Relaxed structures: GeSi2O6

One point defect at a time was put into GeSi2O6: O vacancy (site 2 of 3); Li interstitial. The perfect cell has 36 atoms. Its lattice was held, and the atoms relaxed.

A neutral O vacancy (site 2 of 3) in GeSi2O6 (C2), 36-atom cell, relaxed in PBE:
35
Lattice="-0.0638 4.9993 5.5722 -0.0638 -4.9993 5.5722 8.8057 0 0.0001" pbc="T T T"
O 3.78 -0.763 1.396
Si 2.309 -1.307 1.869
Si 6.718 1.231 1.899
O 2.469 2.157 2.519
O 6.743 -0.191 2.696
O 1.692 -0.331 3.011
O 6.257 2.338 2.984
O 5.979 -2.662 3.058
Si 2.038 1.109 3.699
Si 6.303 -1.264 3.835
O 0.565 -3.451 4.26
O 0.629 1.544 4.423
O 3.275 0.948 4.738
O 3.107 -3.795 4.896
O 7.55 3.715 4.896
O 7.454 -1.424 4.977
Ge 4.581 -0.12 5.35
Ge 4.329 -4.83 5.609
Ge -0.036 -2.449 5.574
Ge -0.055 2.652 5.598
O 1.259 3.679 6.144
O 5.606 -3.791 6.218
O 1.187 -1.367 6.202
O 5.541 1.141 6.221
O 3.792 -1.042 6.689
O 8.145 -3.46 6.879
O 8.014 1.854 6.983
Si 2.35 -1.382 7.367
Si 6.545 1.309 7.481
O 2.44 2.216 8.084
O 6.813 -0.116 8.214
O 1.912 -0.31 8.527
Si 1.974 1.151 9.225
Si 6.353 -1.232 9.297
O 4.889 -0.89 9.934

A neutral Li interstitial in GeSi2O6 (C2), 36-atom cell, relaxed in PBE:
37
Lattice="-0.0638 4.9993 5.5722 -0.0638 -4.9993 5.5722 8.8057 0 0.0001" pbc="T T T"
O 3.672 -0.985 1.233
Si 2.183 -1.324 1.863
Si 6.759 1.047 1.889
O 7.026 -0.431 2.522
O 2.559 2.169 2.513
O 1.761 -0.286 3.017
O 6.212 2.035 3.076
Si 6.527 -1.413 3.74
Si 1.998 1.189 3.69
O 4.936 -1.213 4.018
O 0.511 1.701 4.153
O 0.554 -3.372 4.298
O 3.107 -3.857 4.907
O 7.507 -1.239 5.039
O 2.992 1.122 4.966
O 7.35 3.567 4.973
Ge 4.318 -4.952 5.546
Ge 4.459 0.128 5.473
Ge 8.653 2.538 5.53
Ge -0.063 -2.36 5.615
O 1.212 -1.354 6.236
O 5.584 -3.989 6.261
O 1.017 3.629 6.258
O 5.386 1.378 6.697
O 8.142 1.369 6.732
O 3.767 -0.906 6.809
O 8.112 -3.426 6.856
Si 2.342 -1.347 7.421
Si 6.753 1.051 7.529
Li 4.403 2.514 7.932
O 6.86 -0.485 8.068
O 2.446 2.217 8.136
O 1.803 -0.321 8.597
O 6.604 2.027 8.834
Si 6.287 -1.456 9.248
Si 1.923 1.138 9.283
O 4.825 -0.943 9.786
